Crystal record: CsLiClBr (R3m)

The starting structure is that of LiCl (Fm-3m), with half of the Cl replaced by Br and half of the Li replaced by Cs in one ordered arrangement.

How was it computed?
Structure relaxed by PBE in the program VASP. Also run on that structure: the hybrid HSE06@PBE (GPAW) and r2SCAN (VASP). Relaxed separately: the machine-learned potential PET-OMat-S+D3(BJ).

Computing times, on virtual CPUs of a shared server
Method | k-points | One run
PBE (VASP) | 8×8×8 | not given
r2SCAN (VASP) | 8×8×8 | not given
HSE06@PBE (GPAW) | 5×5×5 | 5 min on 2 CPUs
PET-OMat-S+D3(BJ) | n/a | under 1 s on 1 CPU
One run is the wall time to compute the 4-atom cell from scratch, at fixed geometry with those k-points, plus any analysis of its bands, orbitals and charges, which differs between methods.

A machine-learned potential finds that this structure, once disturbed, distorts and gains at least 95 meV per atom. The formation energy's elemental references include the Br2 molecule.

Where are the atoms?
The crystal is trigonal (R3m). Its primitive cell in extended XYZ format, in Å:
4
Lattice="-4.3308 0 0 2.1654 -3.7506 0 2.1654 1.2502 7.6604" pbc="T T T"
Li 0 0 0.019
Cl 0 -2.5 1.45
Br 0 0 6.286
Cs -2.165 -1.25 3.736

Cs has 3 Br at 3.57 and 3 Cl at 3.39 Å; Li has 3 Br at 2.86 and 3 Cl at 2.88 Å.

What does the calculation predict?
Property | Method and value
Band gap (eV) | PBE gives 4.21, HSE06@PBE gives 5.33, r2SCAN gives 4.80
Formation energy (eV/atom) | PBE gives −1.708, PET-OMat-S+D3(BJ) gives −1.917
Volume per atom (Å³) | PBE gives 31.11, PET-OMat-S+D3(BJ) gives 29.02
Harmonic-mean electron mass (m_e) | PBE gives 0.413
Harmonic-mean hole mass (m_e) | PBE gives 1.48
Highest TO phonon at Γ (cm⁻¹) | PBE gives 234, PET-OMat-S+D3(BJ) gives 254

In PBE the gap is direct; the valence edge is mainly Br p and Cl p.

What is known of its stability?
At 0 K, PBE finds it unstable, with imaginary vibration at the zone centre (down to 77i cm⁻¹).